V3Pd4In2 (P-3m1)

This crystal was modelled from Ti3Pd4In2 (P-3m1) by replacing Ti by V.

Method
We optimised the atoms and lattice with plane-wave r2SCAN in our DFT code, keeping the symmetry. For comparison we relaxed it with the hybrid HSE06 (our DFT code) and PBEsol (our DFT code).

Computing times, on virtual CPUs of a shared AMD EPYC server
Method | k-points | One run
r2SCAN (our DFT code) | 8×8×4 | 96 s on 1 CPU
PBEsol (our DFT code) | 8×8×4 | 44 s on 1 CPU
r2SCAN+SOC (VASP) | 8×8×4 | not given
r2SCAN (our DFT code, second run) | 8×8×4 | 95 s on 1 CPU
MS-PBEl (VASP) | 8×8×4 | not given
HSE06 (our DFT code) | 8×8×4 | 1.9 min on 12 CPUs
One run is the wall time to compute the 9-atom cell from scratch, at fixed geometry with those k-points, plus any analysis of its bands, orbitals and charges, which differs between methods.

A machine-learned potential finds that this structure, once disturbed, distorts and gains at least 42 meV per atom. r2SCAN tends to overstate a metal's moments. HSE06 tends to make a metal's bands too wide and its moments too large, so a GGA is often nearer to measurement. The density of states is a broadened average over interpolated bands, and can be 20% or more from the value at the Fermi level itself. Bulk V3Pd4In2 was computed with parallel spins. At its relaxed geometry under PBEsol, the lower of two antiparallel starts ends within 15 meV per magnetic atom, so the true order is left open. That test may not hold for r2SCAN, which finds much larger moments.

Properties
Method | Formation energy (eV/atom) | Spin moment per atom (μB) | Volume per atom (Å³) | Density of states at E_F (states/eV per atom)
r2SCAN | −0.249 | 0.78 | 16.05 | 0.79
HSE06 | −0.482 | 0.91 | 16.44 | 0.46
PBEsol | −0.159 | 0.28 | 15.35 | 1.27

It has no band gap in r2SCAN, and the states at the Fermi level are mainly V d. It has none in HSE06 either. r2SCAN-L in the program VASP has no result, as it failed a test of convergence.

Stability
At 0 K, r2SCAN finds almost no stiffness against one strain.

Structure
The crystal is trigonal (P-3m1). Its primitive cell in POSCAR format:
V3Pd4In2
1.0
4.4616 0 0
-2.2308 3.8639 0
0 0 8.3812
V Pd In
3 4 2
Direct
0 0 0
0.3333 0.6667 0.4516
0.6667 0.3333 0.5484
0 0 0.3372
0 0 0.6628
0.3333 0.6667 0.1121
0.6667 0.3333 0.8879
0.3333 0.6667 0.7849
0.6667 0.3333 0.2151